Computed properties of Mn2Co4PdPtNi8 (I-42m)

This crystal was modelled from FeCo2PdNi4 (P-4m2; itself made from Ni3Fe by substitution) by replacing Fe by Mn, then replacing 50% of the Pd by Pt in an ordered pattern.

PBEsol: plane-wave DFT (VASP), gave the structure
PET-OMat-S: machine-learned potential, relaxed for itself
r2SCAN: meta-GGA DFT (VASP), at the PBEsol geometry

Computing times, on virtual CPUs of a shared Intel Xeon server
Method | k-points | One run
PBEsol (VASP) | 6×6×6 | 3.9 min on 8 CPUs
r2SCAN (VASP) | 6×6×6 | 12 min on 12 CPUs
r2SCAN-L (VASP) | 6×6×6 | 7 min on 12 CPUs
PET-OMat-S | n/a | under 1 s on 1 CPU
One run is the wall time to compute the 16-atom cell from scratch, at fixed geometry with those k-points, plus any analysis of its bands, orbitals and charges, which differs between methods.

The formation energy's elemental references include antiferromagnetic fcc Mn. The density of states is a broadened average over interpolated bands, and can be 20% or more from the value at the Fermi level itself. The spins were started parallel, and another order may lie lower.

data_Mn2Co4PdPtNi8
_symmetry_space_group_name_H-M 'I-42m'
_symmetry_Int_Tables_number 121
_cell_length_a 5.018
_cell_length_b 5.018
_cell_length_c 14.225
_cell_angle_alpha 90
_cell_angle_beta 90
_cell_angle_gamma 90
loop_
_atom_site_label
_atom_site_fract_x
_atom_site_fract_y
_atom_site_fract_z
Mn1 0 0.5 0.25
Co1 0.25 0.25 0.1271
Ni1 0.25 0.25 0.3708
Ni2 0 0.5 0
Ni3 0 0 0.2503
Pt1 0 0 0
Pd1 0 0 0.5

At 0 K, PET-OMat-S finds no imaginary vibration in a supercell of 64 atoms.

Property | Method and value
Formation energy (eV/atom) | PBEsol gives 0.004, PET-OMat-S gives −0.027
Spin moment per atom (μB) | PBEsol gives 1.09, r2SCAN gives 1.30
Volume per atom (Å³) | PBEsol gives 11.19, PET-OMat-S gives 11.61
Bulk modulus (GPa) | PET-OMat-S gives 155
Density of states within 0.4 eV of E_F (states/eV per atom) | PBEsol gives 1.42, r2SCAN gives 0.88

It has no band gap in PBEsol, and the states at the Fermi level are mainly Ni d and Co d.